Relaxed structures: LiMnO2

In LiMnO2, one Mn atom in 8 was replaced by Co or Sn. All runs used one cell of 32 atoms, in which the atoms and the lattice relaxed.

Co substituting for Mn in LiMnO2 (P2/c), 1 in 8, spin-polarized, relaxed in PBEsol (VASP):
32
Lattice="-5.554 -0.0006 0 0.0005 4.4386 5.6924 0.0005 4.4386 -5.6924" pbc="T T T"
Mn -5.531 4.362 -4.935
Mn -2.776 4.423 -4.939
O -1.381 4.448 -3.669
O -4.157 4.469 -3.658
Li -5.539 4.537 -2.173
Li -2.786 4.535 -2.171
O -2.772 2.212 -2.042
O -0.004 2.226 -2.042
O -2.757 6.657 -2.001
O -0.019 6.659 -2.001
Mn -4.165 2.219 -0.777
Mn -1.388 2.219 -0.773
Mn -1.388 6.658 -0.753
Co -4.165 6.657 -0.723
O -4.176 4.436 -0.591
O -1.394 4.653 -0.605
O -2.758 2.206 0.554
O -0.019 2.232 0.554
O -2.771 6.649 0.602
O -0.004 6.667 0.602
Mn -2.799 4.514 0.758
Mn 0 4.454 0.754
O -4.173 4.407 2.035
O -1.395 4.429 2.023
Li -4.165 2.219 2.219
Li -1.388 2.219 2.166
Li -4.165 6.657 2.175
Li -1.388 6.658 2.184
Li -5.544 4.341 3.521
Li -2.791 4.339 3.519
O -1.382 4.224 5.088
O -4.154 4.44 5.101

Sn substituting for Mn in LiMnO2 (P2/c), 1 in 8, spin-polarized, relaxed in PBEsol (VASP):
32
Lattice="-5.6944 0.0074 0 -0.0058 4.4796 5.798 -0.0058 4.4796 -5.798" pbc="T T T"
Mn -2.823 4.516 -4.981
Mn -0.019 4.523 -4.984
O -4.249 4.504 -3.736
O -1.442 4.511 -3.708
Li -2.824 4.443 -2.245
Li -0.034 4.43 -2.235
O -5.675 2.236 -2.066
O -2.873 2.254 -2.066
O -2.8 6.705 -2.14
O -0.065 6.738 -2.14
Mn -4.274 2.245 -0.798
Mn -1.427 2.242 -0.795
Sn -4.28 6.725 -0.778
Mn -1.432 6.721 -0.77
O -1.41 4.459 -0.563
O -4.318 4.603 -0.592
O -5.657 2.23 0.559
O -2.891 2.261 0.559
O -2.808 6.691 0.663
O -0.057 6.751 0.663
Mn -2.84 4.44 0.814
Mn -0.036 4.447 0.817
Li -4.274 2.245 2.124
O -4.304 4.466 2.062
O -1.417 4.452 2.09
Li -1.427 2.242 2.221
Li -1.432 6.721 2.211
Li -4.28 6.725 2.258
Li -2.824 4.533 3.563
Li -0.035 4.52 3.553
O -4.235 4.367 5.206
O -1.449 4.504 5.235
